Relaxed structures: MnCrGa2

In MnCrGa2, every Ga atom was replaced by Al, Ti or Ge. Each began in the structure of MnCrGa2, and the atoms and the lattice relaxed within its symmetry.

MnCrAl2 (Fm-3m), held on the lattice of MnCrGa2, spin-polarized, relaxed in LDA (VASP):
{"group": "Fm-3m", "cell": {"a": 5.823}, "sites": [["Al", "8c", 0.25, 0.25, 0.25], ["Cr", "4a", 0, 0, 0], ["Mn", "4b", 0, 0, 0.5]]}
